Relaxed structures: MgCdHgTe3

One point defect at a time was put into MgCdHgTe3: Cd vacancy; Mg-on-Hg antisite (site 2 of 2); Hg interstitial. The perfect cell has 24 atoms. Its lattice was held, and the atoms relaxed.

MgCdHgTe3 (P-4m2), relaxed in SG4 (VASP):
{"group": "P-4m2", "cell": {"a": 4.601, "c": 19.273}, "sites": [["Cd", "2e", 0, 0, 0.3316], ["Hg", "1a", 0, 0, 0], ["Hg", "1c", 0.5, 0.5, 0.5], ["Mg", "2f", 0.5, 0.5, 0.1658], ["Te", "2g", 0, 0.5, 0.2473], ["Te", "2g", 0, 0.5, 0.5845], ["Te", "2g", 0, 0.5, 0.9154]]}

A neutral Cd vacancy in MgCdHgTe3 (P-4m2), 24-atom cell, spin-polarized, relaxed in r2SCAN (VASP):
23
Lattice="4.6355 4.6355 0 -4.6355 4.6355 0 0 -4.6355 19.4515" pbc="T T T"
Te -2.302 4.636 1.614
Te 2.302 4.636 1.614
Mg -2.318 2.318 3.213
Mg 2.318 2.318 3.213
Te 0 2.305 4.834
Te 0 6.966 4.834
Cd 0 0 6.549
Cd 0 4.636 6.495
Te -2.297 4.636 8.204
Te 2.297 4.636 8.204
Hg -2.318 2.318 9.952
Hg 2.318 2.318 9.952
Te 0 -2.157 11.568
Te 0 2.157 11.568
Cd 0 4.636 13.011
Te -2.187 0 14.459
Te 2.187 0 14.459
Mg -2.318 2.318 16.033
Mg 2.318 2.318 16.033
Te 0 -2.339 17.68
Te 0 2.339 17.68
Hg 0 0 19.315
Hg 0 4.636 19.391

A neutral Cd vacancy in MgCdHgTe3 (P-4m2), 24-atom cell, spin-polarized, relaxed in PBEsol (VASP):
23
Lattice="4.6032 4.6032 0 -4.6032 4.6032 0 0 -4.6032 19.2886" pbc="T T T"
Te -2.282 4.603 1.57
Te 2.282 4.603 1.57
Mg -2.302 2.302 3.195
Mg 2.302 2.302 3.195
Te 0 2.286 4.839
Te 0 6.921 4.839
Cd 0 0 6.545
Cd 0 4.603 6.479
Te -2.276 4.603 8.188
Te 2.276 4.603 8.188
Hg -2.302 2.302 9.911
Hg 2.302 2.302 9.911
Te 0 -2.097 11.531
Te 0 2.097 11.531
Cd 0 4.603 12.898
Te -2.104 0 14.234
Te 2.104 0 14.234
Mg -2.302 2.302 15.837
Mg 2.302 2.302 15.837
Te 0 -2.327 17.503
Te 0 2.327 17.503
Hg 0 0 19.122
Hg 0 4.603 19.208

A neutral Mg-on-Hg antisite (site 2 of 2) in MgCdHgTe3 (P-4m2), 24-atom cell, relaxed in r2SCAN (VASP):
{"group": "I-42m", "cell": {"a": 6.556, "c": 38.903}, "sites": [["Cd", "8h", 0, 0.5, 0.084], ["Hg", "2b", 0, 0, 0.5], ["Hg", "4d", 0, 0.5, 0.25], ["Mg", "2a", 0, 0, 0], ["Mg", "4e", 0, 0, 0.1669], ["Mg", "4e", 0, 0, 0.3329], ["Te", "8i", 0.2463, 0.2463, 0.0416], ["Te", "8i", 0.2497, 0.2497, 0.3735], ["Te", "8i", 0.2498, 0.2498, 0.2073]]}

A neutral Mg-on-Hg antisite (site 2 of 2) in MgCdHgTe3 (P-4m2), 24-atom cell, relaxed in PBEsol (VASP):
{"group": "I-42m", "cell": {"a": 6.51, "c": 38.577}, "sites": [["Cd", "8h", 0, 0.5, 0.0838], ["Hg", "2b", 0, 0, 0.5], ["Hg", "4d", 0, 0.5, 0.25], ["Mg", "2a", 0, 0, 0], ["Mg", "4e", 0, 0, 0.1668], ["Mg", "4e", 0, 0, 0.3331], ["Te", "8i", 0.2477, 0.2477, 0.0417], ["Te", "8i", 0.2499, 0.2499, 0.3741], ["Te", "8i", 0.2499, 0.2499, 0.2076]]}

A neutral Hg interstitial in MgCdHgTe3 (P-4m2), 24-atom cell, relaxed in r2SCAN (VASP):
25
Lattice="4.6355 4.6355 0 -4.6355 4.6355 0 0 -4.6355 19.4515" pbc="T T T"
Hg 0.092 4.636 1.182
Te -2.515 4.636 1.885
Te 2.699 4.636 1.886
Mg -2.225 2.318 3.439
Mg 2.41 2.317 3.439
Te 0.093 2.345 4.97
Te 0.093 6.926 4.97
Cd 0.092 0 6.568
Cd 0.093 4.636 6.635
Te -2.24 4.636 8.204
Te 2.425 4.636 8.204
Hg -2.225 2.318 9.836
Hg 2.411 2.318 9.836
Te 0.093 -2.3 11.453
Te 0.093 2.3 11.453
Cd 0.094 4.636 13.026
Cd 0.093 0 13.107
Te -2.262 0 14.691
Te 2.449 0 14.69
Mg -2.224 2.318 16.322
Mg 2.411 2.318 16.322
Te 0.094 -1.754 17.931
Te 0.094 1.754 17.931
Hg -3.061 0 18.267
Hg 3.241 0 18.269

A neutral Hg interstitial in MgCdHgTe3 (P-4m2), 24-atom cell, relaxed in PBEsol (VASP):
25
Lattice="4.6032 4.6032 0 -4.6032 4.6032 0 0 -4.6032 19.2886" pbc="T T T"
Hg 0.092 4.603 1.148
Te -2.521 4.603 1.83
Te 2.705 4.603 1.829
Mg -2.21 2.301 3.392
Mg 2.393 2.302 3.392
Te 0.092 2.329 4.939
Te 0.092 6.877 4.939
Cd 0.093 0 6.516
Cd 0.092 4.603 6.583
Te -2.224 4.603 8.141
Te 2.409 4.603 8.14
Hg -2.211 2.302 9.756
Hg 2.393 2.302 9.756
Te 0.091 -2.288 11.362
Te 0.091 2.288 11.362
Cd 0.092 4.603 12.928
Cd 0.092 0 12.991
Te -2.241 0 14.569
Te 2.425 0 14.569
Mg -2.21 2.302 16.206
Mg 2.393 2.302 16.206
Te 0.092 -1.713 17.819
Te 0.092 1.713 17.819
Hg -3.043 0 18.097
Hg 3.231 0 18.096

A neutral Hg interstitial in MgCdHgTe3 (P-4m2), 24-atom cell, relaxed in SG4 (VASP):
25
Lattice="4.6009 4.6009 0 -4.6009 4.6009 0 0 -4.6009 19.2733" pbc="T T T"
Hg 0.091 4.601 1.171
Te -2.529 4.601 1.822
Te 2.712 4.601 1.822
Mg -2.208 2.3 3.382
Mg 2.392 2.3 3.382
Te 0.092 2.333 4.925
Te 0.092 6.869 4.925
Cd 0.093 0 6.496
Cd 0.093 4.601 6.578
Te -2.227 4.601 8.131
Te 2.412 4.601 8.131
Hg -2.209 2.301 9.747
Hg 2.392 2.3 9.747
Te 0.092 -2.286 11.353
Te 0.092 2.286 11.353
Cd 0.092 4.601 12.922
Cd 0.092 0 12.987
Te -2.24 0 14.566
Te 2.425 0 14.566
Mg -2.208 2.3 16.2
Mg 2.392 2.3 16.2
Te 0.092 -1.703 17.811
Te 0.092 1.703 17.811
Hg -3.037 0 18.077
Hg 3.223 0 18.077
